Relaxed structures: Hf2Si

The amount of Cu in Hf2Si was varied, by putting it in place of one Hf atom in cells of 24 and 6 atoms. In each cell the atoms and the lattice relaxed.

Hf2Si (I4/mcm), relaxed in r2SCAN+SOC (our DFT code):
{"group": "I4/mcm", "cell": {"a": 6.549, "c": 5.171}, "sites": [["Hf", "8h", 0.1568, 0.3432, 0.5], ["Si", "4a", 0, 0, 0.25]]}

Cu substituting for Hf in Hf2Si (I4/mcm), 6.25% Cu, relaxed in r2SCAN (our DFT code):
{"group": "Imm2", "cell": {"a": 9.225, "b": 10.345, "c": 9.199}, "sites": [["Cu", "2a", 0, 0, 0.8327], ["Hf", "2a", 0, 0, 0.1502], ["Hf", "2b", 0, 0.5, 0.1605], ["Hf", "2b", 0, 0.5, 0.8436], ["Hf", "4c", 0.1573, 0.5, 0.5005], ["Hf", "4c", 0.158, 0, 0.4985], ["Hf", "4d", 0, 0.2485, 0.6607], ["Hf", "4d", 0, 0.2489, 0.3445], ["Hf", "8e", 0.1578, 0.2527, 0.0009], ["Si", "8e", 0.2483, 0.1244, 0.249], ["Si", "8e", 0.2488, 0.1251, 0.7513]]}

Cu substituting for Hf in Hf2Si (I4/mcm), 6.25% Cu, relaxed in PBEsol (our DFT code):
{"group": "Imm2", "cell": {"a": 9.131, "b": 10.296, "c": 9.146}, "sites": [["Cu", "2a", 0, 0, 0.6691], ["Hf", "2a", 0, 0, 0.3511], ["Hf", "2b", 0, 0.5, 0.3392], ["Hf", "2b", 0, 0.5, 0.6563], ["Hf", "4c", 0.158, 0.5, 0.9991], ["Hf", "4c", 0.1583, 0, 0.0012], ["Hf", "4d", 0, 0.2492, 0.1548], ["Hf", "4d", 0, 0.2493, 0.8399], ["Hf", "8e", 0.158, 0.2524, 0.4991], ["Si", "8e", 0.248, 0.1245, 0.2506], ["Si", "8e", 0.2483, 0.125, 0.7489]]}

Cu substituting for Hf in Hf2Si (I4/mcm), 6.25% Cu, relaxed in N12 (VASP):
{"group": "Imm2", "cell": {"a": 9.115, "b": 10.345, "c": 9.12}, "sites": [["Cu", "2a", 0, 0, 0.6676], ["Hf", "2a", 0, 0, 0.3463], ["Hf", "2b", 0, 0.5, 0.3383], ["Hf", "2b", 0, 0.5, 0.6584], ["Hf", "4c", 0.1588, 0.5, 0.9997], ["Hf", "4c", 0.1597, 0, 0.0017], ["Hf", "4d", 0, 0.2488, 0.8389], ["Hf", "4d", 0, 0.249, 0.1567], ["Hf", "8e", 0.1596, 0.2525, 0.499], ["Si", "8e", 0.2479, 0.1242, 0.7488], ["Si", "8e", 0.2483, 0.1242, 0.2512]]}

Cu substituting for Hf in Hf2Si (I4/mcm), 6.25% Cu, relaxed in r2SCAN+SOC (our DFT code):
{"group": "Imm2", "cell": {"a": 9.219, "b": 10.335, "c": 9.19}, "sites": [["Cu", "2a", 0, 0, 0.8329], ["Hf", "2a", 0, 0, 0.1502], ["Hf", "2b", 0, 0.5, 0.1605], ["Hf", "2b", 0, 0.5, 0.8436], ["Hf", "4c", 0.1573, 0.5, 0.5004], ["Hf", "4c", 0.1579, 0, 0.4985], ["Hf", "4d", 0, 0.2484, 0.6608], ["Hf", "4d", 0, 0.2489, 0.3444], ["Hf", "8e", 0.1578, 0.2528, 0.0009], ["Si", "8e", 0.2483, 0.1245, 0.249], ["Si", "8e", 0.2488, 0.1251, 0.7513]]}

Cu substituting for Hf in Hf2Si (I4/mcm), 6.25% Cu, relaxed in HSE06 (our DFT code):
{"group": "Imm2", "cell": {"a": 9.286, "b": 10.36, "c": 9.222}, "sites": [["Cu", "2a", 0, 0, 0.8336], ["Hf", "2a", 0, 0, 0.1512], ["Hf", "2b", 0, 0.5, 0.1603], ["Hf", "2b", 0, 0.5, 0.844], ["Hf", "4c", 0.1566, 0.5, 0.5], ["Hf", "4c", 0.1573, 0, 0.4982], ["Hf", "4d", 0, 0.2478, 0.6612], ["Hf", "4d", 0, 0.2487, 0.3443], ["Hf", "8e", 0.1573, 0.2534, 0.0009], ["Si", "8e", 0.2483, 0.1245, 0.2486], ["Si", "8e", 0.2497, 0.1255, 0.7514]]}

Cu substituting for Hf in Hf2Si (I4/mcm), 25% Cu, relaxed in r2SCAN (our DFT code):
6
Lattice="0 0 5.191 3.1149 -3.1149 2.5955 3.1984 3.1984 -2.5955" pbc="T T T"
Si 3.152 3.152 -1.298
Cu 4.292 1.177 0
Si 3.152 3.152 1.298
Hf 4.147 -1.001 2.595
Hf 2.114 1.032 2.595
Hf 2.166 -0.949 5.191

Cu substituting for Hf in Hf2Si (I4/mcm), 25% Cu, relaxed in PBEsol (our DFT code):
6
Lattice="0 0 5.1481 3.09 -3.09 2.5741 3.1833 3.1833 -2.5741" pbc="T T T"
Si 3.136 3.136 -1.287
Cu 4.261 1.171 0
Si 3.136 3.136 1.287
Hf 4.114 -0.984 2.574
Hf 2.106 1.024 2.574
Hf 2.16 -0.93 5.148

Cu substituting for Hf in Hf2Si (I4/mcm), 25% Cu, relaxed in N12 (VASP):
6
Lattice="0 0 5.1851 3.0962 -3.0962 2.5925 3.1794 3.1794 -2.5925" pbc="T T T"
Si 3.144 3.144 -1.296
Cu 4.251 1.155 0
Si 3.144 3.144 1.296
Hf 4.125 -0.985 2.593
Hf 2.111 1.029 2.593
Hf 2.134 -0.962 5.185

Cu substituting for Hf in Hf2Si (I4/mcm), 25% Cu, relaxed in LDA (GPAW):
6
Lattice="0 0 5.1054 3.0596 -3.0596 2.5527 3.1655 3.1655 -2.5527" pbc="T T T"
Si 3.117 3.117 -1.276
Cu 4.232 1.172 0
Si 3.117 3.117 1.276
Hf 4.075 -0.967 2.553
Hf 2.093 1.016 2.553
Hf 2.148 -0.912 5.105

Cu substituting for Hf in Hf2Si (I4/mcm), 25% Cu, relaxed in r2SCAN+SOC (our DFT code):
6
Lattice="0 0 5.1871 3.1142 -3.1142 2.5936 3.1938 3.1938 -2.5936" pbc="T T T"
Si 3.148 3.148 -1.297
Cu 4.286 1.171 0
Si 3.148 3.148 1.297
Hf 4.145 -1.002 2.594
Hf 2.112 1.031 2.594
Hf 2.165 -0.949 5.187

Cu substituting for Hf in Hf2Si (I4/mcm), 25% Cu, relaxed in HSE06 (our DFT code):
6
Lattice="0 0 5.2412 3.129 -3.129 2.6206 3.2067 3.2067 -2.6206" pbc="T T T"
Si 3.166 3.166 -1.31
Cu 4.295 1.166 0
Si 3.166 3.166 1.31
Hf 4.182 -1.015 2.621
Hf 2.114 1.053 2.621
Hf 2.162 -0.967 5.241
